RuIrS4 (P21/c)

RuIrS4 was built from IrO2 (Pa-3) by replacing O by S, then replacing 50% of the Ir by Ru in an ordered pattern.

How was it computed?
Our DFT code relaxed the cell in r2SCAN, with our DFT code's soft PAW datasets, plane waves to 500 eV, Gaussian smearing of 0.1 eV. That geometry also served for the hybrid HSE06 (our DFT code). A copy was also relaxed with PBEsol (our DFT code).

Computing times, on virtual CPUs of a shared AMD EPYC server
Method | k-points | One run
r2SCAN (our DFT code) | 6×6×6 | 1.9 min on 1 CPU
r2SCAN (VASP) | 6×6×6 | not given
PBEsol (our DFT code) | 6×6×6 | 62 s on 1 CPU
revTPSS (VASP) | 6×6×6 | not given
TASK (VASP) | 6×6×6 | not given
HSE06 (our DFT code) | 6×6×6 | 2.4 min on 6 CPUs
One run is the wall time to compute the 12-atom cell from scratch, at fixed geometry with those k-points, plus any analysis of its bands, orbitals and charges, which differs between methods.

The formation energy's elemental references include the S8 molecule. HSE06 tends to make a metal's bands too wide and its moments too large, so a GGA is often nearer to measurement. The density of states is a broadened average over interpolated bands, and can be 20% or more from the value at the Fermi level itself.

What does the calculation predict?
Formation energy (eV/atom): r2SCAN gives −0.565, PBEsol gives −0.582
Volume per atom (Å³): r2SCAN gives 15.17, PBEsol gives 14.77
Bulk modulus (GPa): PBEsol gives 191
Density of states within 0.4 eV of E_F (states/eV per atom): r2SCAN gives 0.49, HSE06 gives 0.38, PBEsol gives 0.51
Shear modulus (GPa): PBEsol gives 121
Debye temperature from elasticity (K): PBEsol gives 526

It has no band gap in r2SCAN. It has none in HSE06 either.

What is known of its stability?
At 0 K, PBEsol finds no imaginary vibration at the zone centre. Its r2SCAN energy of mixing from IrS2 and RuS2 in the Pa-3 structure is +12 meV/atom.

Where are the atoms?
The crystal is monoclinic (P21/c). Its primitive cell in POSCAR format:
RuIrS4
1.0
5.6705 0.0257 0
0.0257 5.6669 0
0 0 5.6657
S Ru Ir
8 2 2
Direct
0.3734 0.3706 0.3737
0.6266 0.6294 0.6263
0.1266 0.6294 0.8737
0.8734 0.3706 0.1263
0.8794 0.1178 0.6205
0.1206 0.8822 0.3795
0.6206 0.8822 0.1205
0.3794 0.1178 0.8795
0 0 0
0.5 0 0.5
0.5 0.5 0
0 0.5 0.5